Relaxed structures: CeRuPO

Films of CeRuPO with (100) faces were cut to different thicknesses. Each has the bulk's composition, and bare surfaces. Indices refer to the conventional cell of the ordered crystal (P4/nmm). The in-plane lattice was held at the bulk's, and all atoms relaxed.

CeRuPO (P4/nmm), spin-polarized, relaxed in PBE (VASP):
{"group": "P4/nmm", "origin": 2, "cell": {"a": 4.016, "c": 8.024}, "sites": [["Ce", "2c", 0.25, 0.25, 0.8488], ["O", "2a", 0.25, 0.75, 0], ["P", "2c", 0.25, 0.25, 0.3535], ["Ru", "2b", 0.25, 0.75, 0.5]]}

The (100) surface of CeRuPO (P4/nmm), 4.0 Å film, spin-polarized, relaxed in PBE (VASP):
8
Lattice="4.0156 0 0 0 8.0238 0 0 0 15.0078" pbc="T T F"
P 0 3.143 6.258
Ru 2.008 4.091 6.562
O 2.008 7.636 6.623
Ce 0 6.625 7.047
Ce 2.008 1.398 7.961
O 0 0.388 8.385
Ru 0 3.933 8.446
P 2.008 4.881 8.75

The (100) surface of CeRuPO (P4/nmm), 6.0 Å film, spin-polarized, relaxed in PBE (VASP):
12
Lattice="4.0156 0 0 0 8.0238 0 0 0 17.0156" pbc="T T F"
P 0 2.931 6.473
O 2.008 7.814 6.536
Ru 2.008 4.005 6.575
Ce 0 6.832 6.632
O 0 0.058 8.508
Ce 2.008 1.279 8.508
Ru 0 4.047 8.508
P 2.008 5.23 8.508
Ru 2.008 4.005 10.441
Ce 0 6.832 10.383
P 0 2.931 10.543
O 2.008 7.814 10.48

The (100) surface of CeRuPO (P4/nmm), 8.0 Å film, spin-polarized, relaxed in PBE (VASP):
16
Lattice="4.0156 0 0 0 8.0238 0 0 0 19.0234" pbc="T T F"
P 0 2.826 6.494
O 2.008 7.714 6.533
Ru 2.008 3.904 6.568
Ce 0 6.709 6.703
Ce 2.008 1.185 8.348
Ru 0 3.982 8.515
P 2.008 5.155 8.495
O 0 7.985 8.52
O 2.008 0.039 10.504
P 0 2.869 10.529
Ru 2.008 4.042 10.508
Ce 0 6.839 10.676
Ce 2.008 1.315 12.321
O 0 0.31 12.491
Ru 0 4.12 12.456
P 2.008 5.198 12.529
